Relaxed structures: NaO

One point defect at a time was put into NaO: O vacancy (site 1 of 2); Na vacancy (site 1 of 2); Na vacancy (site 2 of 2). The perfect cell has 36 atoms. Its lattice was held, and the atoms relaxed.

A neutral O vacancy (site 1 of 2) in NaO (P-62m), 36-atom cell, relaxed in PBE (VASP):
{"group": "R3", "cell": {"a": 10.875, "c": 13.524}, "sites": [["Na", "9b", 0.0866, 0.886, 0.6716], ["Na", "9b", 0.0911, 0.879, 0.3326], ["Na", "9b", 0.0933, 0.868, 0.0047], ["Na", "9b", 0.199, 0.4315, 0.8302], ["Na", "9b", 0.1998, 0.4358, 0.1683], ["Na", "9b", 0.2034, 0.4365, 0.499], ["O", "3a", 0, 0, 0.0946], ["O", "3a", 0, 0, 0.2103], ["O", "3a", 0, 0, 0.4354], ["O", "3a", 0, 0, 0.5511], ["O", "3a", 0, 0, 0.7839], ["O", "9b", 0.0001, 0.3314, 0.3902], ["O", "9b", 0.0006, 0.6671, 0.2265], ["O", "9b", 0.001, 0.3297, 0.9431], ["O", "9b", 0.0028, 0.6682, 0.1117]]}

A neutral Na vacancy (site 1 of 2) in NaO (P-62m), 36-atom cell, spin-polarized, relaxed in PBE (VASP):
35
Lattice="4.5081 -5.4376 -3.1394 4.5081 5.4376 -3.1394 4.5081 0 6.2788" pbc="T T T"
Na 6.746 -0.067 -4.413
O 5.965 -1.816 -3.116
O 7.505 -1.815 -3.115
O 6.015 1.708 -3.105
O 7.496 1.716 -3.109
Na 9.023 -0.023 -2.312
Na 4.375 -0.087 -2.208
Na 4.648 3.463 -2.108
Na 4.366 -3.379 -1.951
Na 6.746 -1.605 -0.926
Na 2.257 1.606 -0.907
Na 6.782 1.632 -0.893
O 5.965 -3.606 -0.015
O 7.505 -3.606 -0.014
O 5.326 0.045 0.026
O 8.268 0.003 0.002
O 9.794 -0.019 -0.011
O 12.69 0.02 0.012
O 6.011 3.642 -0.007
O 7.561 3.64 -0.005
O 0.681 0.118 0.068
O 3.807 0.1 0.058
Na 4.375 -1.956 1.029
Na 9.023 -2.014 1.136
Na 4.512 2.03 1.172
Na 9.153 2.031 1.172
Na 2.257 0.018 1.844
Na 6.782 0.042 1.86
Na 6.746 -3.855 2.149
Na 6.787 3.798 2.193
O 6.015 -1.835 3.032
O 7.496 -1.835 3.041
O 6.011 1.815 3.157
O 7.561 1.816 3.155
Na 4.648 -0.094 4.053

A neutral Na vacancy (site 2 of 2) in NaO (P-62m), 36-atom cell, spin-polarized, relaxed in PBE (VASP):
35
Lattice="4.5081 -5.4376 -3.1394 4.5081 5.4376 -3.1394 4.5081 0 6.2788" pbc="T T T"
Na 6.921 0.108 -4.444
O 7.607 -1.769 -3.16
O 6.088 -1.693 -3.233
O 5.948 1.795 -3.094
O 7.472 1.8 -3.017
Na 4.494 -0.023 -2.319
Na 9.028 0.055 -2.269
Na 4.505 3.376 -1.983
Na 2.377 -1.734 -1.001
Na 6.645 -1.723 -0.995
Na 2.132 1.636 -0.884
Na 6.732 1.611 -0.885
O 0.769 -0.176 -0.101
O 12.813 -0.15 -0.086
O 7.607 -3.621 0.048
O 3.711 0.014 0.008
O 5.239 -0.006 -0.003
O 8.27 0.018 0.011
O 9.8 0.039 0.022
O 5.967 3.63 0.004
O 7.504 3.637 -0.008
O 6.088 -3.646 0.15
Na 4.494 -2.02 1.14
Na 9.028 -1.937 1.182
Na 4.479 2.003 1.156
Na 9.017 2.018 1.165
Na 6.732 0.039 1.838
Na 2.132 0.053 1.859
Na 6.729 3.805 2.197
Na 6.921 -3.795 2.316
O 5.948 -1.782 3.102
O 7.472 -1.713 3.067
O 5.967 1.819 3.142
O 7.504 1.811 3.153
Na 4.505 -0.029 3.916
